Tetragonal Sc2TeS from first principles

Sc2TeS was modelled from ScSe (Fm-3m) by replacing 50% of the Se by Te in an ordered pattern, then replacing Se by S.

Method
The geometry is from r2SCAN (VASP, 520 eV cutoff) under symmetry constraints. Values from the hybrid HSE06 (VASP) and PBEsol (VASP) follow a separate relaxation.

Computing times, on virtual CPUs of a shared Intel Xeon server
Method | k-points | One run
r2SCAN (VASP) | 10×10×7 | not given
r2SCAN (GPAW) | 10×10×7 | 2 min on 2 CPUs
PBEsol (VASP) | 10×10×7 | not given
rSCAN (VASP) | 10×10×7 | not given
r2SCAN-L (VASP) | 10×10×7 | not given
HSE12 (VASP) | 8×8×6 | not given
HSE06 (VASP) | 8×8×6 | not given
RPA@r2SCAN (VASP) | n/a | not given
One run is the wall time to compute the 4-atom cell from scratch, at fixed geometry with those k-points, plus any analysis of its bands, orbitals and charges, which differs between methods. HSE12 (VASP) takes its exact exchange from every second k-point along each axis. HSE06 (VASP) takes its exact exchange from every second k-point along each axis. The RPA's time for a cell covers about twenty starts of its program, on the primitive cell and several k-meshes, which count as one run.

A machine-learned potential finds that this structure, once disturbed, distorts and gains at least 40 meV per atom. The formation energy's elemental references include the S8 molecule. HSE06 tends to make a metal's bands too wide and its moments too large, so a GGA is often nearer to measurement. The density of states is a broadened average over interpolated bands, and can be 20% or more from the value at the Fermi level itself.

Structure
data_Sc2TeS
_symmetry_space_group_name_H-M 'P4/mmm'
_symmetry_Int_Tables_number 123
_cell_length_a 3.963
_cell_length_b 3.963
_cell_length_c 5.599
_cell_angle_alpha 90
_cell_angle_beta 90
_cell_angle_gamma 90
loop_
_atom_site_label
_atom_site_fract_x
_atom_site_fract_y
_atom_site_fract_z
Sc1 0 0 0
Sc2 0.5 0.5 0.5
Te1 0 0 0.5
S1 0.5 0.5 0

Stability
At 0 K, PBEsol finds it unstable, with imaginary vibration at the zone centre (down to 83i cm⁻¹). The RPA's numerical error is about 5 meV per atom in a crystal with a clear gap and 15 in one without, or at times three times that, so it doesn't resolve smaller differences. In RPA@r2SCAN (VASP), at the r2SCAN geometry, this crystal's formation energy from the elements is −1.486 eV/atom.

Properties
Property | r2SCAN | HSE06 | PBEsol
Formation energy (eV/atom) | −1.517 | −1.431 | −1.396
Volume per atom (Å³) | 21.99 | 21.62 | 21.11
Bulk modulus (GPa) | 80 | n/a | 83
Density of states at E_F (states/eV per atom) | 0.67 | 0.48 | 0.64
Shear modulus (GPa) | 39 | n/a | 38
Debye temperature from elasticity (K) | 342 | n/a | 334

It has no band gap in r2SCAN, and the states at the Fermi level are mainly Sc d. It has none in HSE12 or HSE06 either.